Relaxed structures: InAl3As2Sb2

In InAl3As2Sb2, a fraction x of the Al atoms was replaced by Ga. Every composition used one cell of 8 atoms with 3 of these sites, and the atoms and the lattice relaxed.

InAl3As2Sb2 (Cm), relaxed in r2SCAN (VASP):
{"group": "Cm", "cell": {"a": 15.713, "b": 4.266, "c": 7.355, "beta": 117.29}, "sites": [["Al", "2a", 0.0084, 0.5, 0.8588], ["Al", "2a", 0.2491, 0, 0.9257], ["Al", "2a", 0.2515, 0.5, 0.4041], ["As", "2a", 0.1906, 0.5, 0.0257], ["As", "2a", 0.4275, 0, 0.0801], ["In", "2a", 0.4929, 0.5, 0.3121], ["Sb", "2a", 0.1912, 0, 0.5213], ["Sb", "2a", 0.4407, 0.5, 0.6243]]}

InAl3As2Sb2 (Cm), relaxed in PBEsol (VASP):
{"group": "Cm", "cell": {"a": 15.673, "b": 4.261, "c": 7.336, "beta": 117.3}, "sites": [["Al", "2a", 0.0088, 0.5, 0.8595], ["Al", "2a", 0.2486, 0, 0.9249], ["Al", "2a", 0.2517, 0.5, 0.4042], ["As", "2a", 0.1908, 0.5, 0.0252], ["As", "2a", 0.4275, 0, 0.0807], ["In", "2a", 0.4926, 0.5, 0.3119], ["Sb", "2a", 0.1909, 0, 0.5205], ["Sb", "2a", 0.4411, 0.5, 0.625]]}

InAl3As2Sb2 (Cm), relaxed in N12 (VASP):
{"group": "Cm", "cell": {"a": 15.566, "b": 4.231, "c": 7.292, "beta": 117.29}, "sites": [["Al", "2a", 0.008, 0.5, 0.859], ["Al", "2a", 0.2493, 0, 0.9254], ["Al", "2a", 0.2512, 0.5, 0.4025], ["As", "2a", 0.1903, 0.5, 0.024], ["As", "2a", 0.4276, 0, 0.0807], ["In", "2a", 0.4931, 0.5, 0.3131], ["Sb", "2a", 0.1922, 0, 0.5216], ["Sb", "2a", 0.4403, 0.5, 0.6256]]}

InAl2GaAs2Sb2 (Cm), relaxed in r2SCAN (VASP):
{"group": "Cm", "cell": {"a": 15.72, "b": 4.254, "c": 7.347, "beta": 117.37}, "sites": [["Al", "2a", 0.0081, 0.5, 0.8581], ["Al", "2a", 0.2486, 0, 0.927], ["As", "2a", 0.1904, 0.5, 0.0278], ["As", "2a", 0.4268, 0, 0.0778], ["Ga", "2a", 0.2527, 0.5, 0.4088], ["In", "2a", 0.493, 0.5, 0.3095], ["Sb", "2a", 0.1912, 0, 0.5212], ["Sb", "2a", 0.4412, 0.5, 0.6218]]}

InAl2GaAs2Sb2 (Cm), relaxed in PBEsol (VASP):
{"group": "Cm", "cell": {"a": 15.681, "b": 4.247, "c": 7.326, "beta": 117.42}, "sites": [["Al", "2a", 0.0085, 0.5, 0.8584], ["Al", "2a", 0.2477, 0, 0.9265], ["As", "2a", 0.1907, 0.5, 0.0291], ["As", "2a", 0.4264, 0, 0.0773], ["Ga", "2a", 0.2531, 0.5, 0.41], ["In", "2a", 0.4928, 0.5, 0.3083], ["Sb", "2a", 0.1911, 0, 0.5208], ["Sb", "2a", 0.4417, 0.5, 0.6216]]}

InAl2GaAs2Sb2 (Cm), relaxed in N12 (VASP):
{"group": "Cm", "cell": {"a": 15.598, "b": 4.227, "c": 7.296, "beta": 117.4}, "sites": [["Al", "2a", 0.0086, 0.5, 0.8582], ["Al", "2a", 0.2484, 0, 0.9265], ["As", "2a", 0.1907, 0.5, 0.0272], ["As", "2a", 0.4266, 0, 0.0765], ["Ga", "2a", 0.2526, 0.5, 0.4091], ["In", "2a", 0.4923, 0.5, 0.3086], ["Sb", "2a", 0.191, 0, 0.5222], ["Sb", "2a", 0.4418, 0.5, 0.6237]]}

InAl2GaAs2Sb2 (Cm), relaxed in HSE06 (VASP):
{"group": "Cm", "cell": {"a": 15.704, "b": 4.249, "c": 7.348, "beta": 117.43}, "sites": [["Al", "2a", 0.008, 0.5, 0.8576], ["Al", "2a", 0.2485, 0, 0.9264], ["As", "2a", 0.1905, 0.5, 0.0277], ["As", "2a", 0.4271, 0, 0.0785], ["Ga", "2a", 0.2526, 0.5, 0.4089], ["In", "2a", 0.4929, 0.5, 0.3097], ["Sb", "2a", 0.1911, 0, 0.5215], ["Sb", "2a", 0.4414, 0.5, 0.6216]]}

InAlGa2As2Sb2 (Cm), relaxed in r2SCAN (VASP):
{"group": "Cm", "cell": {"a": 15.711, "b": 4.247, "c": 7.351, "beta": 117.42}, "sites": [["Al", "2a", 0.2486, 0, 0.9274], ["As", "2a", 0.1903, 0.5, 0.0281], ["As", "2a", 0.4271, 0, 0.0789], ["Ga", "2a", 0.0073, 0.5, 0.8555], ["Ga", "2a", 0.2524, 0.5, 0.4085], ["In", "2a", 0.4935, 0.5, 0.3098], ["Sb", "2a", 0.1916, 0, 0.5222], ["Sb", "2a", 0.4412, 0.5, 0.6216]]}

InAlGa2As2Sb2 (Cm), relaxed in PBEsol (VASP):
{"group": "Cm", "cell": {"a": 15.659, "b": 4.239, "c": 7.331, "beta": 117.47}, "sites": [["Al", "2a", 0.2478, 0, 0.9268], ["As", "2a", 0.1902, 0.5, 0.0289], ["As", "2a", 0.427, 0, 0.0783], ["Ga", "2a", 0.0076, 0.5, 0.8558], ["Ga", "2a", 0.2528, 0.5, 0.4093], ["In", "2a", 0.4932, 0.5, 0.3091], ["Sb", "2a", 0.1915, 0, 0.5218], ["Sb", "2a", 0.4418, 0.5, 0.622]]}

InAlGa2As2Sb2 (Cm), relaxed in HSE06 (VASP):
{"group": "Cm", "cell": {"a": 15.701, "b": 4.245, "c": 7.356, "beta": 117.47}, "sites": [["Al", "2a", 0.2485, 0, 0.9268], ["As", "2a", 0.1904, 0.5, 0.028], ["As", "2a", 0.4275, 0, 0.0797], ["Ga", "2a", 0.0073, 0.5, 0.8553], ["Ga", "2a", 0.2523, 0.5, 0.4085], ["In", "2a", 0.4933, 0.5, 0.3101], ["Sb", "2a", 0.1915, 0, 0.5225], ["Sb", "2a", 0.4413, 0.5, 0.6212]]}

InGa3As2Sb2 (Cm), relaxed in r2SCAN (VASP):
{"group": "Cm", "cell": {"a": 15.718, "b": 4.251, "c": 7.342, "beta": 117.37}, "sites": [["As", "2a", 0.1902, 0.5, 0.0279], ["As", "2a", 0.4272, 0, 0.0808], ["Ga", "2a", 0.0077, 0.5, 0.8583], ["Ga", "2a", 0.2478, 0, 0.9222], ["Ga", "2a", 0.2535, 0.5, 0.4086], ["In", "2a", 0.4928, 0.5, 0.3107], ["Sb", "2a", 0.1911, 0, 0.5192], ["Sb", "2a", 0.4417, 0.5, 0.6243]]}

InGa3As2Sb2 (Cm), relaxed in PBEsol (VASP):
{"group": "Cm", "cell": {"a": 15.652, "b": 4.239, "c": 7.317, "beta": 117.36}, "sites": [["As", "2a", 0.1904, 0.5, 0.0281], ["As", "2a", 0.427, 0, 0.0803], ["Ga", "2a", 0.008, 0.5, 0.8584], ["Ga", "2a", 0.2473, 0, 0.922], ["Ga", "2a", 0.2535, 0.5, 0.4089], ["In", "2a", 0.4926, 0.5, 0.3103], ["Sb", "2a", 0.1911, 0, 0.5193], ["Sb", "2a", 0.4421, 0.5, 0.6247]]}

InGa3As2Sb2 (Cm), relaxed in HSE06 (VASP):
{"group": "Cm", "cell": {"a": 15.693, "b": 4.248, "c": 7.35, "beta": 117.43}, "sites": [["As", "2a", 0.1905, 0.5, 0.0276], ["As", "2a", 0.4284, 0, 0.0824], ["Ga", "2a", 0.0071, 0.5, 0.856], ["Ga", "2a", 0.2486, 0, 0.9225], ["Ga", "2a", 0.2525, 0.5, 0.4083], ["In", "2a", 0.4924, 0.5, 0.3117], ["Sb", "2a", 0.1909, 0, 0.5197], ["Sb", "2a", 0.4415, 0.5, 0.6237]]}
